Relaxed structures: Ga4Se3S

Biaxial strain was applied to a sheet of Ga4Se3S in its plane. Positive strain is tensile. Only the atoms relaxed in the strained cells.

A sheet of Ga4Se3S, -1% biaxial strain in its plane, relaxed in PBEsol (GPAW):
16
Lattice="7.3447 0 0 -3.6724 6.3607 0 0 0 17.8516" pbc="T T F"
Se 1.835 1.058 6.486
Se -0.001 4.241 6.478
Se 3.673 4.242 6.486
S 5.51 1.059 6.642
Ga -0.019 2.112 7.704
Ga 3.691 2.109 7.703
Ga -1.833 5.299 7.708
Ga 1.833 5.321 7.704
Ga -0.003 2.141 10.147
Ga 3.675 2.119 10.144
Ga -1.817 5.289 10.149
Ga 1.817 5.293 10.147
S 0.001 4.24 11.209
Se 1.837 1.062 11.366
Se 5.507 1.061 11.374
Se 3.671 4.239 11.366

A sheet of Ga4Se3S, -0.5% biaxial strain in its plane, relaxed in PBEsol (GPAW):
16
Lattice="7.3818 0 0 -3.6909 6.3928 0 0 0 17.8516" pbc="T T F"
Se 1.844 1.064 6.495
Se -0.001 4.262 6.486
Se 3.692 4.264 6.495
S 5.537 1.065 6.65
Ga -0.02 2.123 7.704
Ga 3.711 2.119 7.703
Ga -1.842 5.325 7.707
Ga 1.842 5.349 7.704
Ga 3.694 2.129 10.144
Ga -0.003 2.153 10.147
Ga -1.825 5.316 10.148
Ga 1.825 5.319 10.147
S 0.001 4.261 11.201
Se 1.846 1.067 11.356
Se 5.535 1.066 11.366
Se 3.69 4.26 11.356

A sheet of Ga4Se3S, +0.5% biaxial strain in its plane, relaxed in PBEsol (GPAW):
16
Lattice="7.4559 0 0 -3.728 6.457 0 0 0 17.8516" pbc="T T F"
Se 1.863 1.075 6.514
Se -0.001 4.305 6.502
Se 3.728 4.306 6.514
S 5.593 1.075 6.666
Ga -0.023 2.144 7.704
Ga 3.751 2.139 7.704
Ga -1.86 5.378 7.706
Ga 1.86 5.404 7.704
Ga 3.732 2.15 10.146
Ga -0.004 2.176 10.148
Ga -1.841 5.368 10.147
Ga 1.841 5.373 10.148
S 0.001 4.304 11.185
Se 1.865 1.078 11.337
Se 5.591 1.076 11.349
Se 3.727 4.303 11.337

A sheet of Ga4Se3S, +1% biaxial strain in its plane, relaxed in PBEsol (GPAW):
16
Lattice="7.493 0 0 -3.7465 6.4892 0 0 0 17.8516" pbc="T T F"
Se 1.872 1.08 6.524
Se 0 4.326 6.51
Se 3.747 4.328 6.524
S 5.621 1.081 6.675
Ga 3.77 2.149 7.705
Ga -0.024 2.155 7.703
Ga -1.869 5.405 7.705
Ga 1.869 5.432 7.703
Ga -0.005 2.188 10.148
Ga 3.751 2.16 10.147
Ga -1.85 5.394 10.147
Ga 1.85 5.399 10.148
S 0.001 4.325 11.177
Se 1.874 1.083 11.328
Se 5.619 1.082 11.341
Se 3.745 4.325 11.328
